Relaxed structures: InGa5N6

Biaxial strain was applied to InGa5N6 in the (10-10) plane. Positive strain is tensile. Indices refer to the conventional cell of the ordered crystal (P31m). On the hexagonal axes of the simpler crystal in which Ga and In aren't told apart, (10-10) is of the type {11-20}. The atoms and the rest of the lattice relaxed, so that the only stress is the imposed one.

InGa5N6 (P31m), -2% biaxial strain in the (10-10) plane, relaxed in PBEsol (VASP):
{"group": "Cm", "cell": {"a": 5.501, "b": 9.87, "c": 5.159, "beta": 90.0}, "sites": [["Ga", "2a", 0.0083, 0, 0.5006], ["Ga", "4b", 0.1656, 0.1665, 0], ["Ga", "4b", 0.4972, 0.1704, 0.5005], ["In", "2a", 0.1642, 0.5, 0.996], ["N", "2a", 0.031, 0, 0.8732], ["N", "2a", 0.1631, 0.5, 0.412], ["N", "4b", 0.1632, 0.1665, 0.3755], ["N", "4b", 0.4906, 0.1801, 0.8731]]}

InGa5N6 (P31m), -1% biaxial strain in the (10-10) plane, relaxed in PBEsol (VASP):
{"group": "Cm", "cell": {"a": 5.557, "b": 9.792, "c": 5.212, "beta": 90.0}, "sites": [["Ga", "2a", 0.0078, 0, 0.5015], ["Ga", "4b", 0.1662, 0.1666, 0.0006], ["Ga", "4b", 0.4967, 0.1704, 0.5015], ["In", "2a", 0.1655, 0.5, 0.9977], ["N", "2a", 0.0287, 0, 0.8723], ["N", "2a", 0.165, 0.5, 0.411], ["N", "4b", 0.1651, 0.1666, 0.3746], ["N", "4b", 0.4885, 0.1801, 0.8722]]}

InGa5N6 (P31m), +1% biaxial strain in the (10-10) plane, relaxed in PBEsol (VASP):
{"group": "Cm", "cell": {"a": 5.669, "b": 9.659, "c": 5.317, "beta": 90.0}, "sites": [["Ga", "2a", 0.3403, 0, 0.497], ["Ga", "4b", 0.0005, 0.3333, 0.9988], ["Ga", "4b", 0.3293, 0.3297, 0.497], ["In", "2a", 0.0011, 0, 0.9995], ["N", "2a", 0.0014, 0, 0.5906], ["N", "2a", 0.358, 0, 0.1293], ["N", "4b", 0.0013, 0.3333, 0.6269], ["N", "4b", 0.3185, 0.3202, 0.1292]]}

InGa5N6 (P31m), +2% biaxial strain in the (10-10) plane, relaxed in PBEsol (VASP):
{"group": "Cm", "cell": {"a": 5.726, "b": 9.601, "c": 5.37, "beta": 90.0}, "sites": [["Ga", "2a", 0.0066, 0, 0.5036], ["Ga", "4b", 0.1675, 0.1668, 0.0014], ["Ga", "4b", 0.4956, 0.1702, 0.5037], ["In", "2a", 0.1688, 0.5, 0.0017], ["N", "2a", 0.0231, 0, 0.8701], ["N", "2a", 0.1694, 0.5, 0.4087], ["N", "4b", 0.1692, 0.1668, 0.3726], ["N", "4b", 0.4838, 0.1797, 0.8703]]}

InGa5N6 (P31m), +2% biaxial strain in the (10-10) plane, other dimensions held, relaxed in PBEsol (VASP):
{"group": "Cm", "cell": {"a": 5.726, "b": 9.723, "c": 5.37, "beta": 90.0}, "sites": [["Ga", "2a", 0.0069, 0, 0.5032], ["Ga", "4b", 0.1671, 0.1667, 0.0009], ["Ga", "4b", 0.496, 0.1703, 0.5033], ["In", "2a", 0.1679, 0.5, 0.0006], ["N", "2a", 0.0243, 0, 0.8708], ["N", "2a", 0.1683, 0.5, 0.409], ["N", "4b", 0.1682, 0.1668, 0.3732], ["N", "4b", 0.485, 0.1797, 0.8709]]}
